Relaxed structures: RhCuF6

The Rh and Cu atoms of RhCuF6 were arranged in different patterns on the sites that they share. All patterns used one cell of 24 atoms with 6 of these sites, and the atoms and the lattice relaxed.

RhCuF6 (C2/m), C2/m order with 100% unlike pairs, spin-polarized, relaxed in r2SCAN+rVV10:
{"group": "C2/m", "cell": {"a": 5.002, "b": 8.132, "c": 5.001, "beta": 107.14}, "sites": [["Cu", "2a", 0, 0, 0], ["F", "4i", 0.2344, 0.5, 0.2654], ["F", "8j", 0.2481, 0.1536, 0.2481], ["Rh", "2d", 0, 0.5, 0.5]]}

RhCuF6 (C2/m), C2/m order with 100% unlike pairs, spin-polarized, relaxed in rVV10:
{"group": "C2/m", "cell": {"a": 5.102, "b": 8.234, "c": 5.1, "beta": 107.1}, "sites": [["Cu", "2a", 0, 0, 0], ["F", "4i", 0.2342, 0.5, 0.2658], ["F", "8j", 0.2475, 0.1539, 0.2476], ["Rh", "2d", 0, 0.5, 0.5]]}

RhCuF6 (Cm), spin-polarized, unstable to distortion according to a learned potential, relaxed in rVV10 (doubtful):
{"group": "Cm", "cell": {"a": 10.072, "b": 8.252, "c": 7.8, "beta": 112.84}, "sites": [["Cu", "2a", 0.1622, 0.5, 0.8463], ["Cu", "2a", 0.1708, 0.5, 0.3526], ["Cu", "2a", 0.3432, 0, 0.6867], ["F", "2a", 0.0368, 0, 0.7836], ["F", "2a", 0.1627, 0.5, 0.5891], ["F", "2a", 0.1699, 0.5, 0.1101], ["F", "2a", 0.317, 0, 0.4196], ["F", "2a", 0.3182, 0, 0.9299], ["F", "2a", 0.4658, 0.5, 0.2489], ["F", "4b", 0.0021, 0.3481, 0.7705], ["F", "4b", 0.1641, 0.1553, 0.1068], ["F", "4b", 0.1736, 0.1526, 0.5921], ["F", "4b", 0.3308, 0.3477, 0.9206], ["F", "4b", 0.3477, 0.3461, 0.4524], ["F", "4b", 0.4904, 0.1545, 0.2582], ["Rh", "2a", 0.0076, 0, 0.5193], ["Rh", "2a", 0.3333, 0, 0.1832], ["Rh", "2a", 0.495, 0.5, 0.0127]]}

RhCuF6 (C2/m), C2/m order with 33% unlike pairs, spin-polarized, relaxed in r2SCAN+rVV10:
{"group": "C2/m", "cell": {"a": 9.738, "b": 8.152, "c": 7.879, "beta": 113.97}, "sites": [["Cu", "2d", 0, 0.5, 0.5], ["Cu", "4i", 0.1781, 0, 0.34], ["F", "4i", 0.0023, 0.5, 0.2464], ["F", "4i", 0.1578, 0, 0.5875], ["F", "4i", 0.1591, 0, 0.0711], ["F", "8j", 0.0077, 0.1527, 0.2524], ["F", "8j", 0.1628, 0.348, 0.583], ["F", "8j", 0.1702, 0.3447, 0.0844], ["Rh", "2b", 0, 0.5, 0], ["Rh", "4i", 0.1583, 0, 0.829]]}

RhCuF6 (C2/m), C2/m order with 33% unlike pairs, spin-polarized, relaxed in rVV10:
{"group": "C2/m", "cell": {"a": 9.97, "b": 8.241, "c": 8.104, "beta": 114.1}, "sites": [["Cu", "2d", 0, 0.5, 0.5], ["Cu", "4i", 0.1798, 0, 0.3413], ["F", "4i", 0.001, 0.5, 0.2407], ["F", "4i", 0.1521, 0, 0.5881], ["F", "4i", 0.1545, 0, 0.0651], ["F", "8j", 0.0079, 0.1531, 0.2525], ["F", "8j", 0.1629, 0.3469, 0.5826], ["F", "8j", 0.1699, 0.345, 0.0847], ["Rh", "2b", 0, 0.5, 0], ["Rh", "4i", 0.1574, 0, 0.8284]]}
